Relaxed structures: GaPO2S2

In GaPO2S2, one S atom in 12 (site 1 of 2) was replaced by Sb, Te or I. All runs used one cell of 36 atoms, in which the atoms and the lattice relaxed.

GaPO2S2 (P1), relaxed in PBEsol (our DFT code):
36
Lattice="-5.0151 6.3281 -4.5583 5.1955 6.1314 -4.813 1.4353 -8.2425 -4.5643" pbc="T T T"
S 1.327 5.371 -11.978
O 3.382 3.714 -10.575
O 1.232 8.571 -10.573
P 1.939 4.237 -10.397
O 1.033 3.023 -10.059
Ga 6.622 -2.102 -9.374
Ga 4.472 2.755 -9.372
Ga 2.322 7.612 -9.37
Ga 1.517 -2.004 -9.246
Ga -0.633 2.853 -9.244
S 3.862 0.678 -8.808
S 1.712 5.535 -8.806
S -0.438 10.391 -8.804
S -1.243 0.776 -8.681
S 4.192 3.9 -7.418
S 2.042 8.757 -7.416
S 1.237 -0.859 -7.292
S -0.913 3.998 -7.29
O 4.097 7.1 -6.012
O 3.292 -2.515 -5.889
O 1.142 2.342 -5.887
O -1.008 7.198 -5.885
P 4.804 2.766 -5.837
P 2.654 7.622 -5.835
P 1.849 -1.993 -5.711
P -0.301 2.864 -5.709
P -2.451 7.721 -5.707
O 3.898 1.552 -5.499
O 1.747 6.409 -5.497
O 0.942 -3.207 -5.373
O -1.208 1.65 -5.371
O -3.358 6.507 -5.369
Ga 2.232 1.382 -4.684
S 1.622 -0.695 -4.12
S -0.528 4.162 -4.118
S 1.952 2.527 -2.73

GaPO2S2 (P1), relaxed in r2SCAN (our DFT code):
36
Lattice="-5.0015 6.394 -4.6093 5.1938 6.1973 -4.8776 1.4376 -8.3034 -4.5874" pbc="T T T"
S 1.356 5.408 -12.101
O 1.236 8.669 -10.655
O 3.382 3.77 -10.648
P 1.948 4.297 -10.502
O 1.033 3.105 -10.156
Ga 6.626 -2.101 -9.466
Ga 4.479 2.799 -9.473
Ga 2.333 7.698 -9.48
Ga 1.528 -2.002 -9.332
Ga -0.618 2.897 -9.339
S 3.866 0.722 -8.929
S 1.72 5.621 -8.937
S -0.427 10.52 -8.944
S -1.232 0.821 -8.795
S 4.211 3.913 -7.499
S 2.065 8.812 -7.507
S 1.26 -0.888 -7.358
S -0.886 4.011 -7.365
O 4.091 7.175 -6.053
O 3.286 -2.525 -5.904
O 1.139 2.374 -5.912
P 4.803 2.802 -5.9
O -1.007 7.273 -5.919
P 2.657 7.701 -5.908
P 1.852 -1.999 -5.759
P -0.295 2.901 -5.766
P -2.441 7.8 -5.773
O 3.888 1.61 -5.554
O 1.742 6.509 -5.561
O 0.937 -3.191 -5.413
O -1.21 1.709 -5.42
O -3.356 6.608 -5.427
Ga 2.237 1.402 -4.737
S 1.623 -0.674 -4.193
S -0.523 4.225 -4.201
S 1.969 2.516 -2.763

GaPO2S2 (P1), relaxed in r2SCAN+rVV10 (our DFT code):
36
Lattice="-4.9492 6.2929 -4.6139 5.1472 6.1701 -4.7924 1.3277 -8.1848 -4.5064" pbc="T T T"
S 1.238 5.402 -11.954
O 1.228 8.614 -10.581
O 3.32 3.788 -10.545
P 1.875 4.282 -10.382
O 0.995 3.061 -10.04
Ga -0.67 2.874 -9.25
S 3.726 0.76 -8.768
S 1.634 5.586 -8.804
S -0.459 10.412 -8.84
S -1.322 0.822 -8.679
S 4.095 3.935 -7.375
S 2.002 8.76 -7.411
S 1.139 -0.83 -7.25
S -0.953 3.996 -7.286
O 4.084 7.147 -6.003
O 1.129 2.383 -5.878
O -0.964 7.208 -5.913
O 3.221 -2.443 -5.842
P 4.732 2.815 -5.804
P 2.639 7.641 -5.839
P -2.409 7.702 -5.75
P 1.776 -1.95 -5.679
P -0.316 2.876 -5.714
O 3.852 1.594 -5.462
O 1.76 6.419 -5.498
O -1.196 1.655 -5.373
O -3.289 6.481 -5.409
O 0.896 -3.171 -5.337
Ga 2.187 1.407 -4.672
Ga 0.095 6.233 -4.708
Ga -2.861 1.469 -4.583
Ga -0.769 -3.357 -4.547
S 1.535 -0.645 -4.101
S -0.558 4.181 -4.137
S 1.904 2.529 -2.708
Ga -0.004 0.002 -0.005

GaPO2S2 (P1), relaxed in optB88-vdW (SIESTA):
36
Lattice="-4.9832 6.1433 -4.668 5.1982 6.1926 -4.6338 1.1045 -8.1487 -4.5267" pbc="T T T"
S 0.993 5.373 -11.852
P 1.757 4.225 -10.303
O 0.931 2.912 -9.968
Ga -3.876 -2.005 -9.192
Ga 1.215 -1.98 -9.175
Ga -0.814 2.784 -9.222
S 1.489 5.505 -8.657
S -0.54 10.269 -8.704
S -1.573 0.716 -8.627
S 3.518 0.741 -8.609
S 1.918 8.758 -7.279
S 0.886 -0.795 -7.201
S -1.143 3.969 -7.249
S 3.947 3.994 -7.231
O -0.911 7.15 -5.968
O -1.943 -2.403 -5.891
O 3.148 -2.378 -5.873
O -3.972 2.361 -5.938
O 1.118 2.386 -5.921
P 1.65 -1.943 -5.652
P -0.38 2.821 -5.7
P 4.711 2.846 -5.682
P -2.409 7.585 -5.747
P 2.682 7.61 -5.73
O -1.206 1.508 -5.364
O -3.235 6.272 -5.411
O 1.855 6.297 -5.394
O 0.823 -3.256 -5.317
O 3.885 1.533 -5.347
Ga -0.922 -3.384 -4.571
Ga -2.951 1.38 -4.618
Ga 2.139 1.405 -4.601
S -0.648 4.101 -4.053
S 1.381 -0.663 -4.006
S 1.811 2.59 -2.628
O -1.018 0.982 -1.317

Sb substituting for S (site 1 of 2) in GaPO2S2 (P1), 1 in 12, spin-polarized, relaxed in HSE06 (our DFT code):
36
Lattice="-5.0853 6.4567 -4.7039 5.2259 6.1845 -5.0176 1.5278 -8.4059 -4.7874" pbc="T T T"
Sb 1.377 5.8 -12.51
O 3.431 3.704 -10.785
O 1.201 8.686 -10.816
P 1.999 4.252 -10.646
O 1.063 3.074 -10.274
Ga 2.287 7.681 -9.657
Ga -0.609 2.847 -9.53
S 3.994 0.596 -9.344
S -0.492 10.641 -9.312
S -1.191 0.699 -9.178
S 1.792 5.58 -9.05
S 4.416 3.836 -7.765
S 1.93 8.84 -7.72
S 1.445 -1.008 -7.621
S -0.959 3.89 -7.52
O 3.984 7.152 -6.424
P 2.586 7.707 -6.175
P 4.862 2.787 -6.081
O 3.385 -2.635 -6.018
P 1.958 -2.078 -5.96
O 1.08 2.306 -6.016
O -1.076 7.229 -6.011
P -2.488 7.815 -5.999
P -0.344 2.847 -5.874
O 3.893 1.626 -5.79
O -3.507 6.695 -5.779
O 1.666 6.552 -5.747
O 1.002 -3.233 -5.618
O -1.28 1.699 -5.469
Ga 2.284 1.382 -4.904
Ga 0.063 6.293 -4.853
Ga -0.611 -3.461 -4.721
S 1.716 -0.731 -4.418
S -0.53 4.201 -4.33
S 2.2 2.522 -2.914
Ga -0.062 0.119 -0.167

Sb substituting for S (site 1 of 2) in GaPO2S2 (P1), 1 in 12, spin-polarized, relaxed in PBEsol (our DFT code):
36
Lattice="-5.0455 6.3454 -4.6653 5.168 6.1124 -4.911 1.4552 -8.2779 -4.7063" pbc="T T T"
Sb 1.242 5.789 -12.322
O 3.393 3.683 -10.684
O 1.199 8.614 -10.718
P 1.934 4.196 -10.508
O 1.049 2.96 -10.124
Ga 1.507 -2.073 -9.472
Ga 2.224 7.578 -9.511
Ga -0.643 2.807 -9.388
S 3.873 0.588 -9.141
S -0.548 10.485 -9.116
S -1.267 0.674 -8.984
S 1.699 5.496 -8.878
S 4.243 3.841 -7.609
S 1.841 8.757 -7.592
S 1.321 -0.943 -7.481
S -1.014 3.887 -7.408
O 3.973 7.071 -6.384
P 2.556 7.594 -6.088
O 3.361 -2.561 -5.971
O 1.089 2.297 -5.978
P 4.788 2.774 -5.955
O -1.029 7.153 -5.985
P 1.908 -2.042 -5.854
P -2.473 7.69 -5.919
P -0.357 2.808 -5.795
O 3.88 1.546 -5.655
O -3.443 6.509 -5.699
O 1.68 6.391 -5.65
O 1.001 -3.253 -5.505
O -1.257 1.608 -5.402
Ga 2.236 1.37 -4.798
Ga -0.652 -3.404 -4.647
S 1.644 -0.728 -4.279
S -0.572 4.13 -4.219
S 2.09 2.539 -2.836
Ga -0.07 0.126 -0.157

Sb substituting for S (site 1 of 2) in GaPO2S2 (P1), 1 in 12, spin-polarized, relaxed in r2SCAN (our DFT code):
36
Lattice="-5.025 6.4164 -4.7293 5.1637 6.1828 -4.9936 1.4585 -8.3387 -4.7377" pbc="T T T"
Sb 1.242 5.823 -12.466
O 3.401 3.764 -10.779
O 1.209 8.729 -10.82
P 1.949 4.266 -10.625
O 1.063 3.048 -10.233
Ga 2.234 7.681 -9.639
Ga -0.619 2.848 -9.499
S 3.847 0.655 -9.3
S -0.549 10.631 -9.304
S -1.229 0.717 -9.127
S 1.708 5.596 -9.025
S 4.284 3.858 -7.722
S 1.843 8.83 -7.708
S 1.367 -0.974 -7.569
S -0.992 3.891 -7.497
O 3.963 7.18 -6.448
P 2.548 7.695 -6.182
O 3.362 -2.579 -5.994
O 1.088 2.326 -6.019
P 4.787 2.819 -6.045
O -1.028 7.207 -6.041
P -2.454 7.767 -6.006
P 1.92 -2.051 -5.92
P -0.349 2.841 -5.864
O -3.446 6.62 -5.776
O 3.869 1.613 -5.739
O 1.676 6.503 -5.74
O 0.997 -3.236 -5.57
O -1.257 1.665 -5.457
Ga 2.248 1.391 -4.868
Ga 0.069 6.263 -4.846
Ga -0.635 -3.425 -4.699
S 1.656 -0.707 -4.373
S -0.556 4.189 -4.312
S 2.127 2.524 -2.881
Ga -0.079 0.133 -0.166

Sb substituting for S (site 1 of 2) in GaPO2S2 (P1), 1 in 12, spin-polarized, relaxed in r2SCAN+rVV10 (our DFT code):
36
Lattice="-4.9759 6.328 -4.732 5.106 6.1529 -4.9136 1.3622 -8.2243 -4.6532" pbc="T T T"
Sb 1.072 5.813 -12.325
O 3.341 3.792 -10.695
O 1.192 8.715 -10.748
P 1.874 4.25 -10.53
O 1.033 3 -10.129
Ga 2.167 7.633 -9.556
Ga -0.653 2.82 -9.402
S 3.689 0.704 -9.159
S -0.609 10.548 -9.201
S -1.295 0.712 -8.985
S 1.609 5.566 -8.922
S 4.133 3.881 -7.604
S 1.76 8.781 -7.63
S 1.273 -0.92 -7.451
S -1.025 3.887 -7.418
O 3.94 7.167 -6.416
P 2.512 7.643 -6.134
O 1.079 2.325 -5.972
O -0.991 7.137 -6.024
P -2.425 7.672 -5.965
O 3.312 -2.517 -5.92
P 4.703 2.845 -5.948
P 1.862 -2.011 -5.829
P -0.366 2.817 -5.81
O 1.685 6.418 -5.689
O -3.389 6.498 -5.74
O 3.836 1.601 -5.635
O 0.968 -3.222 -5.484
O -1.252 1.616 -5.423
Ga 2.202 1.393 -4.787
Ga 0.074 6.192 -4.802
Ga -0.685 -3.371 -4.654
S 1.589 -0.69 -4.267
S -0.587 4.141 -4.241
S 2.055 2.532 -2.808
Ga -0.094 0.143 -0.177

Te substituting for S (site 1 of 2) in GaPO2S2 (P1), 1 in 12, relaxed in HSE06 (our DFT code):
36
Lattice="-5.0636 6.4869 -4.7117 5.2228 6.2325 -5.0222 1.5106 -8.406 -4.7251" pbc="T T T"
Te 0.993 5.588 -12.421
O 1.216 8.734 -10.907
O 3.419 3.813 -10.85
P 1.98 4.296 -10.63
O 1.123 3.092 -10.179
Ga 2.307 7.756 -9.731
Ga 1.611 -2.067 -9.56
Ga -0.571 2.871 -9.457
S 3.928 0.718 -9.371
S -0.463 10.689 -9.343
S -1.2 0.758 -9.054
S 1.796 5.668 -9.089
S 4.355 3.875 -7.777
S 1.938 8.893 -7.785
S 1.545 -0.939 -7.558
S -0.87 3.975 -7.473
O 3.995 7.244 -6.424
P 2.579 7.785 -6.215
P 4.856 2.806 -6.118
O 1.126 2.347 -5.964
O -1.075 7.268 -5.961
O 3.394 -2.643 -5.924
P 1.986 -2.047 -5.903
P -2.475 7.88 -5.927
O 3.899 1.65 -5.774
P -0.294 2.903 -5.841
O 1.668 6.624 -5.792
O -3.501 6.764 -5.692
O 0.994 -3.184 -5.617
O -1.246 1.752 -5.484
Ga -0.629 -3.415 -4.762
Ga 2.309 1.405 -4.847
S 1.74 -0.71 -4.35
S -0.482 4.247 -4.288
S 2.205 2.541 -2.854
Ga -0.108 0.091 -0.186

Te substituting for S (site 1 of 2) in GaPO2S2 (P1), 1 in 12, relaxed in r2SCAN+rVV10 (our DFT code):
36
Lattice="-4.9618 6.364 -4.7318 5.1164 6.1954 -4.9307 1.3669 -8.2291 -4.599" pbc="T T T"
Te 0.782 5.619 -12.261
O 1.207 8.733 -10.86
O 3.327 3.885 -10.774
P 1.864 4.302 -10.53
O 1.082 3.042 -10.072
Ga 2.201 7.704 -9.64
Ga 1.488 -1.991 -9.378
Ga -0.603 2.847 -9.326
S 3.661 0.809 -9.196
S -0.554 10.59 -9.248
S 1.637 5.651 -8.967
S -1.275 0.77 -8.868
S 1.781 8.83 -7.703
S 4.096 3.911 -7.633
S 1.398 -0.852 -7.391
S -0.917 3.978 -7.369
O 3.957 7.246 -6.421
P 2.514 7.715 -6.177
P 4.713 2.847 -6.009
O -0.984 7.177 -5.966
O 1.13 2.363 -5.913
P -2.404 7.746 -5.893
O 3.317 -2.543 -5.818
P 1.891 -1.986 -5.768
P -0.309 2.875 -5.77
O 1.695 6.485 -5.734
O -3.387 6.582 -5.663
O 3.849 1.618 -5.645
O 0.944 -3.171 -5.488
O -1.215 1.674 -5.428
Ga -0.715 -3.328 -4.698
Ga 2.243 1.411 -4.736
S 1.618 -0.667 -4.2
S -0.528 4.187 -4.19
S 2.105 2.558 -2.761
Ga -0.132 0.112 -0.206

I substituting for S (site 1 of 2) in GaPO2S2 (P1), 1 in 12, spin-polarized, relaxed in HSE06 (our DFT code):
36
Lattice="-5.0511 6.4682 -4.8453 5.225 6.2129 -5.181 1.5175 -8.4051 -4.9005" pbc="T T T"
I 1.319 5.251 -13.086
O 1.201 8.44 -11.142
O 3.433 3.812 -10.881
P 2.001 4.284 -10.599
O 1.131 3.072 -10.177
Ga 1.602 -2.038 -9.884
Ga 2.303 7.704 -9.822
S -0.318 10.631 -9.775
S 3.951 0.68 -9.692
Ga -0.633 2.871 -9.674
S -1.317 0.737 -9.543
S 1.855 5.653 -9.043
S 4.725 3.807 -8.047
S 1.867 8.935 -7.95
S 1.593 -0.946 -7.842
S -1.11 3.849 -7.645
O 3.93 7.248 -6.736
P 4.907 2.696 -6.361
P 2.541 7.808 -6.397
P -2.451 7.912 -6.255
O -3.501 6.794 -6.167
O 3.433 -2.572 -6.084
P 2.005 -2.02 -6.147
O 3.795 1.668 -6.114
O 1.038 2.395 -6.145
O -1.056 7.306 -6.142
P -0.397 2.893 -5.978
O 1.019 -3.167 -5.872
O 1.657 6.635 -5.94
O -1.278 1.734 -5.49
Ga 2.273 1.454 -5.078
Ga -0.519 -3.472 -4.88
S 1.691 -0.662 -4.619
S -0.573 4.288 -4.466
S 2.388 2.603 -3.08
Ga -0.095 0.027 -0.533

I substituting for S (site 1 of 2) in GaPO2S2 (P1), 1 in 12, spin-polarized, relaxed in PBEsol (our DFT code):
36
Lattice="-5.0032 6.3652 -4.8238 5.1592 6.1444 -5.1006 1.4499 -8.2675 -4.8189" pbc="T T T"
I 1.141 5.164 -12.89
O 1.218 8.369 -11.129
O 3.369 3.817 -10.831
P 1.914 4.235 -10.503
O 1.108 2.97 -10.054
Ga 1.545 -1.969 -9.727
Ga 2.239 7.626 -9.734
S -0.367 10.468 -9.627
S 3.851 0.686 -9.541
Ga -0.669 2.836 -9.53
S -1.416 0.725 -9.363
S 1.741 5.597 -8.934
S 4.487 3.811 -7.919
S 1.764 8.863 -7.876
S 1.525 -0.848 -7.711
S -1.131 3.876 -7.541
O 3.914 7.187 -6.766
P 2.509 7.707 -6.365
P 4.826 2.665 -6.268
P -2.429 7.805 -6.181
O 1.064 2.409 -6.101
O -3.415 6.61 -6.103
O -0.988 7.264 -6.113
O 3.418 -2.489 -6.013
P 1.963 -1.965 -6.042
O 3.788 1.55 -5.982
P -0.393 2.878 -5.902
O 1.679 6.483 -5.886
O 1.013 -3.165 -5.791
O -1.237 1.667 -5.432
Ga 2.231 1.445 -4.966
Ga -0.562 -3.399 -4.826
S 1.606 -0.652 -4.478
S -0.604 4.244 -4.36
S 2.284 2.633 -3
Ga -0.114 0.014 -0.56

I substituting for S (site 1 of 2) in GaPO2S2 (P1), 1 in 12, spin-polarized, relaxed in r2SCAN (our DFT code):
36
Lattice="-4.9858 6.4322 -4.8766 5.1533 6.2154 -5.1604 1.4443 -8.3382 -4.8495" pbc="T T T"
I 1.135 5.272 -13.047
O 1.223 8.504 -11.206
O 3.383 3.891 -10.904
P 1.93 4.298 -10.601
O 1.125 3.047 -10.145
Ga 1.55 -1.993 -9.817
Ga 2.243 7.717 -9.845
S -0.399 10.613 -9.79
S 3.791 0.751 -9.682
Ga -0.64 2.872 -9.626
S -1.369 0.761 -9.473
S 1.732 5.689 -9.064
S 4.499 3.818 -8.019
S 1.768 8.927 -7.97
S 1.551 -0.898 -7.781
S -1.107 3.873 -7.615
O 3.902 7.286 -6.788
P 2.493 7.803 -6.433
P 4.816 2.716 -6.343
P -2.417 7.872 -6.24
P 1.971 -1.986 -6.093
O 1.066 2.425 -6.13
O -3.433 6.717 -6.14
O -1.002 7.298 -6.147
O 3.412 -2.515 -6.028
O 3.785 1.613 -6.038
P -0.382 2.9 -5.96
O 1.666 6.592 -5.951
O 1.012 -3.165 -5.833
O -1.238 1.712 -5.483
Ga 2.242 1.456 -5.02
Ga -0.555 -3.431 -4.881
S 1.616 -0.641 -4.558
S -0.583 4.286 -4.435
S 2.311 2.607 -3.026
Ga -0.132 0.031 -0.54
